Relaxed structures: TaNbRu2

In TaNbRu2, one Ta atom in 8 was replaced by Zr, Hf or W. All runs used one cell of 32 atoms, in which the atoms and the lattice relaxed.

Zr substituting for Ta in TaNbRu2 (P4/mmm), 1 in 8, relaxed in PBE (VASP):
{"group": "I4/mmm", "cell": {"a": 8.701, "c": 13.638}, "sites": [["Nb", "4d", 0, 0.5, 0.25], ["Nb", "4e", 0, 0, 0.2499], ["Nb", "8f", 0.25, 0.25, 0.25], ["Ru", "16n", 0, 0.2487, 0.3843], ["Ru", "16n", 0, 0.254, 0.1188], ["Ta", "2b", 0, 0, 0.5], ["Ta", "4c", 0, 0.5, 0], ["Ta", "8h", 0.2499, 0.2499, 0], ["Zr", "2a", 0, 0, 0]]}

Hf substituting for Ta in TaNbRu2 (P4/mmm), 1 in 8, relaxed in PBE (VASP):
{"group": "I4/mmm", "cell": {"a": 8.695, "c": 13.638}, "sites": [["Hf", "2a", 0, 0, 0], ["Nb", "4d", 0, 0.5, 0.25], ["Nb", "4e", 0, 0, 0.2496], ["Nb", "8f", 0.25, 0.25, 0.25], ["Ru", "16n", 0, 0.2488, 0.3843], ["Ru", "16n", 0, 0.2531, 0.1182], ["Ta", "2b", 0, 0, 0.5], ["Ta", "4c", 0, 0.5, 0], ["Ta", "8h", 0.2497, 0.2497, 0]]}

W substituting for Ta in TaNbRu2 (P4/mmm), 1 in 8, relaxed in PBE (VASP):
{"group": "I4/mmm", "cell": {"a": 8.623, "c": 13.792}, "sites": [["Nb", "4d", 0, 0.5, 0.25], ["Nb", "4e", 0, 0, 0.2508], ["Nb", "8f", 0.25, 0.25, 0.25], ["Ru", "16n", 0, 0.2486, 0.115], ["Ru", "16n", 0, 0.2509, 0.3842], ["Ta", "2b", 0, 0, 0.5], ["Ta", "4c", 0, 0.5, 0], ["Ta", "8h", 0.2493, 0.2493, 0], ["W", "2a", 0, 0, 0]]}
